Relaxed structures: Ag7Cu3

Hydrostatic pressure was applied to Ag7Cu3. The atoms and the lattice relaxed at each pressure.

Ag7Cu3 (C2/m), relaxed in PBEsol:
{"group": "C2/m", "cell": {"a": 9.478, "b": 2.858, "c": 11.242, "beta": 97.67}, "sites": [["Ag", "2d", 0, 0.5, 0.5], ["Ag", "4i", 0.0829, 0, 0.7224], ["Ag", "4i", 0.1279, 0.5, 0.1744], ["Ag", "4i", 0.2096, 0, 0.3913], ["Cu", "2a", 0, 0, 0], ["Cu", "4i", 0.1796, 0.5, 0.9228]]}

Ag7Cu3 (C2/m), relaxed in HSE06:
{"group": "C2/m", "cell": {"a": 9.666, "b": 2.919, "c": 11.498, "beta": 97.93}, "sites": [["Ag", "2d", 0, 0.5, 0.5], ["Ag", "4i", 0.0821, 0, 0.723], ["Ag", "4i", 0.1285, 0.5, 0.1736], ["Ag", "4i", 0.21, 0, 0.3909], ["Cu", "2a", 0, 0, 0], ["Cu", "4i", 0.1792, 0.5, 0.9232]]}

Ag7Cu3 (C2/m), at 4 GPa, relaxed in r2SCAN:
{"group": "C2/m", "cell": {"a": 9.475, "b": 2.855, "c": 11.238, "beta": 97.63}, "sites": [["Ag", "2d", 0, 0.5, 0.5], ["Ag", "4i", 0.0825, 0, 0.7233], ["Ag", "4i", 0.1286, 0.5, 0.1738], ["Ag", "4i", 0.2098, 0, 0.3911], ["Cu", "2a", 0, 0, 0], ["Cu", "4i", 0.1792, 0.5, 0.9238]]}

Ag7Cu3 (C2/m), at 4 GPa, relaxed in PBEsol:
{"group": "C2/m", "cell": {"a": 9.384, "b": 2.833, "c": 11.132, "beta": 97.68}, "sites": [["Ag", "2d", 0, 0.5, 0.5], ["Ag", "4i", 0.083, 0, 0.722], ["Ag", "4i", 0.1276, 0.5, 0.1748], ["Ag", "4i", 0.2095, 0, 0.3914], ["Cu", "2a", 0, 0, 0], ["Cu", "4i", 0.1798, 0.5, 0.9223]]}

Ag7Cu3 (C2/m), at 4 GPa, relaxed in HSE06:
{"group": "C2/m", "cell": {"a": 9.537, "b": 2.881, "c": 11.365, "beta": 97.98}, "sites": [["Ag", "2d", 0, 0.5, 0.5], ["Ag", "4i", 0.0825, 0, 0.7223], ["Ag", "4i", 0.1279, 0.5, 0.1743], ["Ag", "4i", 0.2098, 0, 0.3911], ["Cu", "2a", 0, 0, 0], ["Cu", "4i", 0.1795, 0.5, 0.9225]]}

Ag7Cu3 (C2/m), at 8 GPa, relaxed in r2SCAN:
{"group": "C2/m", "cell": {"a": 9.385, "b": 2.831, "c": 11.133, "beta": 97.66}, "sites": [["Ag", "2d", 0, 0.5, 0.5], ["Ag", "4i", 0.0826, 0, 0.7228], ["Ag", "4i", 0.1283, 0.5, 0.1741], ["Ag", "4i", 0.2097, 0, 0.3912], ["Cu", "2a", 0, 0, 0], ["Cu", "4i", 0.1794, 0.5, 0.9233]]}

Ag7Cu3 (C2/m), at 8 GPa, relaxed in PBEsol:
{"group": "C2/m", "cell": {"a": 9.305, "b": 2.811, "c": 11.036, "beta": 97.68}, "sites": [["Ag", "2d", 0, 0.5, 0.5], ["Ag", "4i", 0.083, 0, 0.7218], ["Ag", "4i", 0.1274, 0.5, 0.175], ["Ag", "4i", 0.2095, 0, 0.3915], ["Cu", "2a", 0, 0, 0], ["Cu", "4i", 0.1798, 0.5, 0.9221]]}

Ag7Cu3 (C2/m), at 8 GPa, relaxed in HSE06:
{"group": "C2/m", "cell": {"a": 9.433, "b": 2.85, "c": 11.255, "beta": 97.99}, "sites": [["Ag", "2d", 0, 0.5, 0.5], ["Ag", "4i", 0.0828, 0, 0.7219], ["Ag", "4i", 0.1274, 0.5, 0.1748], ["Ag", "4i", 0.2096, 0, 0.3913], ["Cu", "2a", 0, 0, 0], ["Cu", "4i", 0.1797, 0.5, 0.922]]}

Ag7Cu3 (C2/m), at 12 GPa, relaxed in r2SCAN:
{"group": "C2/m", "cell": {"a": 9.309, "b": 2.811, "c": 11.04, "beta": 97.66}, "sites": [["Ag", "2d", 0, 0.5, 0.5], ["Ag", "4i", 0.0827, 0, 0.7225], ["Ag", "4i", 0.1281, 0.5, 0.1744], ["Ag", "4i", 0.2097, 0, 0.3913], ["Cu", "2a", 0, 0, 0], ["Cu", "4i", 0.1794, 0.5, 0.9229]]}

Ag7Cu3 (C2/m), at 12 GPa, relaxed in PBEsol:
{"group": "C2/m", "cell": {"a": 9.237, "b": 2.792, "c": 10.951, "beta": 97.68}, "sites": [["Ag", "2d", 0, 0.5, 0.5], ["Ag", "4i", 0.0831, 0, 0.7216], ["Ag", "4i", 0.1273, 0.5, 0.1752], ["Ag", "4i", 0.2094, 0, 0.3916], ["Cu", "2a", 0, 0, 0], ["Cu", "4i", 0.1798, 0.5, 0.9219]]}

Ag7Cu3 (C2/m), at 12 GPa, relaxed in HSE06:
{"group": "C2/m", "cell": {"a": 9.346, "b": 2.824, "c": 11.162, "beta": 98.01}, "sites": [["Ag", "2d", 0, 0.5, 0.5], ["Ag", "4i", 0.083, 0, 0.7215], ["Ag", "4i", 0.1271, 0.5, 0.1751], ["Ag", "4i", 0.2095, 0, 0.3914], ["Cu", "2a", 0, 0, 0], ["Cu", "4i", 0.1798, 0.5, 0.9217]]}
